Monoclinic LaIn2BiTe2S2 from first principles

LaIn2BiTe2S2 was modelled from LaIn2BiTe4 (P2/m) by replacing 50% of the Te by S in an ordered pattern.

How was it computed?
Our DFT code relaxed the cell in r2SCAN, with our DFT code's soft PAW datasets, plane waves to 500 eV, Gaussian smearing of 0.02 eV. That geometry also served for the hybrid HSE06 (PySCF). A copy was also relaxed with PBEsol (our DFT code).

Computing times, on virtual CPUs of a shared AMD EPYC server
Method | k-points | One run
r2SCAN (our DFT code) | 4×6×4 | 69 s on 1 CPU
r2SCAN (VASP) | 4×6×4 | not given
PBEsol (our DFT code) | 4×6×4 | 39 s on 1 CPU
r2SCAN+SOC (our DFT code) | 4×6×4 | 67 s on 2 CPUs
LMBJ (VASP) | 4×6×4 | not given
B3PW91 (VASP) | 2×3×2 | not given
HSE06 (PySCF) | 2×3×2 | not given
One run is the wall time to compute the 8-atom cell from scratch, at fixed geometry with those k-points, plus any analysis of its bands, orbitals and charges, which differs between methods.

A machine-learned potential finds that this structure, once disturbed, distorts and gains at least 29 meV per atom. The HSE06 k-mesh misses a band edge, which was reached by a step of 0.34 eV along the r2SCAN bands. Spin-orbit coupling is left out of the properties listed below, though the crystal holds Bi and Te. The formation energy's elemental references include the S8 molecule.

What does the calculation predict?
Property | r2SCAN | HSE06 | PBEsol
Band gap (eV) | 0.28 | 0.49 | 0.00
Formation energy (eV/atom) | −0.862 | n/a | −0.710
Volume per atom (Å³) | 32.61 | n/a | 31.04
Bulk modulus (GPa) | n/a | n/a | 34
Shear modulus (GPa) | n/a | n/a | 17

The hybrid B3PW91 in the program VASP disagrees on the band gap, giving 0.96 eV.

What is known of its stability?
At 0 K, r2SCAN finds it unstable, with imaginary vibration at the zone centre (down to 55i cm⁻¹).

Where are the atoms?
data_LaIn2BiTe2S2
_symmetry_space_group_name_H-M 'P2/m'
_symmetry_Int_Tables_number 10
_cell_length_a 7.607
_cell_length_b 4.391
_cell_length_c 8.347
_cell_angle_alpha 90
_cell_angle_beta 110.67
_cell_angle_gamma 90
loop_
_atom_site_label
_atom_site_fract_x
_atom_site_fract_y
_atom_site_fract_z
In1 0 0.5 0.5
In2 0.5 0 0.5
Te1 0.7497 0 0.243
S1 0.2421 0.5 0.1856
La1 0 0 0
Bi1 0.5 0.5 0